Hexagonal K2Be2AsSb from first principles

This crystal was built from Na2Be2AsSb (P-6m2; itself made from NaBeSb by substitution) by replacing Na by K.

Method
VASP relaxed the cell in PBEsol, with PBE PAW potentials (Be, K_sv, As, Sb), a 520 eV cutoff, Gaussian smearing of 0.02 eV. That geometry also served for the hybrid PBE0@PBE (GPAW). A copy was also relaxed with the machine-learned potential PET-MAD-S 1.6 and SCAN (VASP).

Computing times, on virtual CPUs of a shared server
Method | k-points | One run
PBEsol (VASP) | 7×7×3 | not given
SCAN (VASP) | 7×7×3 | not given
PBE0@PBE (GPAW) | 4×4×2 | 62 s on 2 CPUs
PET-MAD-S 1.6 | n/a | under 1 s on 1 CPU
One run is the wall time to compute the 6-atom cell from scratch, at fixed geometry with those k-points, plus any analysis of its bands, orbitals and charges, which differs between methods.

Structure
data_K2Be2AsSb
_symmetry_space_group_name_H-M 'P-6m2'
_symmetry_Int_Tables_number 187
_cell_length_a 4.045
_cell_length_b 4.045
_cell_length_c 10.493
_cell_angle_alpha 90
_cell_angle_beta 90
_cell_angle_gamma 120
loop_
_atom_site_label
_atom_site_fract_x
_atom_site_fract_y
_atom_site_fract_z
Be1 0.3333 0.6667 0.5
Be2 0.6667 0.3333 0
K1 0 0 0.2427
As1 0.3333 0.6667 0
Sb1 0.6667 0.3333 0.5

Properties
Property | PBEsol | PBE0@PBE | PET-MAD-S 1.6 | SCAN
Band gap (eV) | 0.46 | 1.81 | n/a | 0.76
Formation energy (eV/atom) | −0.263 | n/a | −0.425 | −0.383
Volume per atom (Å³) | 24.78 | n/a | 25.26 | 25.14
Bulk modulus (GPa) | 37 | n/a | 37 | n/a
Harmonic-mean electron mass (m_e) | 0.448 | n/a | n/a | 0.466
Harmonic-mean hole mass (m_e) | 0.31 | n/a | n/a | 0.31

In PBEsol the gap is indirect; the valence edge is mainly Sb p; the conduction edge is mainly Be p and K d.

Stability
At 0 K, PBEsol finds no imaginary vibration at the zone centre.